Relaxed structures: Sc5Si6

In Sc5Si6, one Sc atom in 20 (site 2 of 3) was replaced by Zr or Hf. All runs used one cell of 44 atoms, in which the atoms and the lattice relaxed.

Sc5Si6 (P2/m), relaxed in r2SCAN:
{"group": "P2/m", "cell": {"a": 3.701, "b": 3.943, "c": 13.517, "beta": 97.86}, "sites": [["Sc", "1a", 0, 0, 0], ["Sc", "2m", 0.3842, 0, 0.7684], ["Sc", "2n", 0.1988, 0.5, 0.3976], ["Si", "2m", 0.2795, 0, 0.5591], ["Si", "2n", 0.0972, 0.5, 0.1944], ["Si", "2n", 0.4576, 0.5, 0.9153]]}

Sc5Si6 (P2/m), relaxed in PBEsol:
{"group": "P2/m", "cell": {"a": 3.685, "b": 3.882, "c": 13.445, "beta": 97.87}, "sites": [["Sc", "1a", 0, 0, 0], ["Sc", "2m", 0.3838, 0, 0.7677], ["Sc", "2n", 0.1988, 0.5, 0.3976], ["Si", "2m", 0.2798, 0, 0.5595], ["Si", "2n", 0.0978, 0.5, 0.1956], ["Si", "2n", 0.4576, 0.5, 0.9152]]}

Zr substituting for Sc (site 2 of 3) in Sc5Si6 (P2/m), 1 in 20, relaxed in r2SCAN:
44
Lattice="0 0 7.874 7.4081 0.0004 -3.937 1.8527 13.3817 -3.937" pbc="T T T"
Si 7.409 12.249 -5.906
Si 5.554 5.906 -3.937
Si 7.414 7.469 -3.937
Zr 3.705 10.302 -3.937
Sc 7.409 10.275 -3.937
Si 5.555 1.135 -1.97
Si 3.704 2.603 -1.969
Si 7.408 2.598 -1.968
Sc 3.704 5.324 -1.969
Sc 7.409 5.311 -1.968
Sc 1.853 8.064 -1.973
Sc 5.556 8.065 -1.973
Si 1.848 10.775 -1.962
Si 5.562 10.775 -1.961
Si 3.705 12.249 -1.963
Si 7.409 12.249 -1.968
Sc 3.714 0.014 0
Sc 1.853 3.098 0
Sc 5.554 3.1 0
Si 1.853 5.896 0
Si 5.555 5.897 0
Si 3.704 7.481 0
Si 7.404 7.469 0
Sc 3.705 10.286 0
Sc 7.408 10.275 0
Sc 1.857 13.377 0
Sc 5.552 13.375 0
Si 1.853 1.133 1.964
Si 5.555 1.135 1.97
Si 3.704 2.603 1.969
Si 7.408 2.598 1.968
Sc 3.704 5.324 1.969
Sc 7.409 5.311 1.968
Sc 1.853 8.064 1.973
Sc 5.556 8.065 1.973
Si 1.848 10.775 1.962
Si 5.562 10.775 1.961
Si 3.705 12.249 1.963
Sc 7.399 0.012 3.937
Sc 1.853 3.096 3.937
Sc 5.557 3.105 3.937
Si 1.855 5.904 3.937
Si 3.704 7.507 3.937
Si 1.853 1.133 5.91

Zr substituting for Sc (site 2 of 3) in Sc5Si6 (P2/m), 1 in 20, relaxed in PBEsol:
44
Lattice="0 0 7.7571 7.3733 0.0004 -3.8785 1.8441 13.3107 -3.8785" pbc="T T T"
Si 7.374 12.183 -5.818
Si 5.528 5.869 -3.879
Si 7.378 7.436 -3.879
Zr 3.688 10.236 -3.879
Sc 7.37 10.212 -3.879
Si 5.529 1.132 -1.94
Si 3.687 2.604 -1.94
Si 7.373 2.599 -1.938
Sc 3.687 5.296 -1.939
Sc 7.374 5.285 -1.939
Sc 1.845 8.02 -1.944
Sc 5.529 8.021 -1.943
Si 1.839 10.703 -1.929
Si 5.536 10.704 -1.929
Si 3.687 12.182 -1.933
Si 7.374 12.183 -1.939
Sc 3.695 0.01 0
Sc 1.843 3.09 0
Sc 5.528 3.093 0
Si 1.844 5.859 0
Si 5.529 5.86 0
Si 3.687 7.446 0
Si 7.369 7.436 0
Sc 3.687 10.22 0
Sc 7.378 10.212 0
Sc 1.848 13.307 0
Sc 5.526 13.305 0
Si 1.845 1.129 1.935
Si 5.529 1.132 1.94
Si 3.687 2.604 1.94
Si 7.373 2.599 1.938
Sc 3.687 5.296 1.939
Sc 7.374 5.285 1.939
Sc 1.845 8.02 1.944
Sc 5.529 8.021 1.943
Si 1.839 10.703 1.929
Si 5.536 10.704 1.929
Si 3.687 12.182 1.933
Sc 7.365 0.009 3.879
Sc 1.843 3.09 3.879
Sc 5.533 3.098 3.879
Si 1.846 5.867 3.879
Si 3.687 7.47 3.879
Si 1.845 1.129 5.823

Hf substituting for Sc (site 2 of 3) in Sc5Si6 (P2/m), 1 in 20, relaxed in r2SCAN:
44
Lattice="0 0 7.8652 7.4042 0.0004 -3.9326 1.8517 13.3723 -3.9326" pbc="T T T"
Si 7.405 12.238 -5.899
Si 5.55 5.909 -3.933
Si 7.412 7.466 -3.933
Hf 3.703 10.292 -3.933
Sc 7.412 10.267 -3.933
Si 5.552 1.133 -1.968
Si 3.703 2.602 -1.966
Si 7.404 2.596 -1.966
Sc 3.702 5.324 -1.968
Sc 7.405 5.309 -1.966
Sc 1.854 8.061 -1.973
Sc 5.551 8.062 -1.972
Si 1.853 10.763 -1.972
Si 5.552 10.763 -1.971
Si 3.702 12.238 -1.968
Si 7.405 12.238 -1.966
Sc 3.711 0.007 0
Sc 1.852 3.096 0
Sc 5.551 3.097 0
Si 1.852 5.892 0
Si 5.552 5.893 0
Si 3.702 7.476 0
Si 7.398 7.465 0
Sc 3.703 10.275 0
Sc 7.397 10.266 0
Sc 1.856 13.366 0
Sc 5.549 13.364 0
Si 1.853 1.131 1.961
Si 5.552 1.133 1.968
Si 3.703 2.602 1.966
Si 7.404 2.596 1.966
Sc 3.702 5.324 1.968
Sc 7.405 5.309 1.966
Sc 1.854 8.061 1.973
Sc 5.551 8.062 1.972
Si 1.853 10.763 1.972
Si 5.552 10.763 1.971
Si 3.702 12.238 1.968
Sc 7.396 0.006 3.933
Sc 1.852 3.095 3.933
Sc 5.553 3.104 3.933
Si 1.855 5.906 3.933
Si 3.702 7.519 3.933
Si 1.853 1.131 5.904

Hf substituting for Sc (site 2 of 3) in Sc5Si6 (P2/m), 1 in 20, relaxed in PBEsol:
44
Lattice="0 0 7.7495 7.3699 0.0004 -3.8747 1.8432 13.3031 -3.8747" pbc="T T T"
Si 7.371 12.174 -5.812
Si 5.525 5.871 -3.875
Si 7.377 7.434 -3.875
Hf 3.686 10.226 -3.875
Sc 7.373 10.205 -3.875
Si 5.526 1.13 -1.939
Si 3.686 2.604 -1.938
Si 7.369 2.598 -1.937
Sc 3.685 5.296 -1.939
Sc 7.37 5.283 -1.937
Sc 1.845 8.018 -1.943
Sc 5.525 8.019 -1.943
Si 1.843 10.693 -1.937
Si 5.528 10.694 -1.937
Si 3.685 12.173 -1.937
Si 7.371 12.174 -1.937
Sc 3.693 0.005 0
Sc 1.842 3.089 0
Sc 5.526 3.091 0
Si 1.844 5.856 0
Si 5.527 5.857 0
Si 3.685 7.442 0
Si 7.364 7.434 0
Sc 3.685 10.211 0
Sc 7.368 10.205 0
Sc 1.848 13.298 0
Sc 5.523 13.296 0
Si 1.844 1.128 1.932
Si 5.526 1.13 1.939
Si 3.686 2.604 1.938
Si 7.369 2.598 1.937
Sc 3.685 5.296 1.939
Sc 7.37 5.283 1.937
Sc 1.845 8.018 1.943
Sc 5.525 8.019 1.943
Si 1.843 10.693 1.937
Si 5.528 10.694 1.937
Si 3.685 12.173 1.937
Sc 7.363 0.005 3.875
Sc 1.843 3.089 3.875
Sc 5.529 3.097 3.875
Si 1.845 5.868 3.875
Si 3.685 7.478 3.875
Si 1.844 1.128 5.817
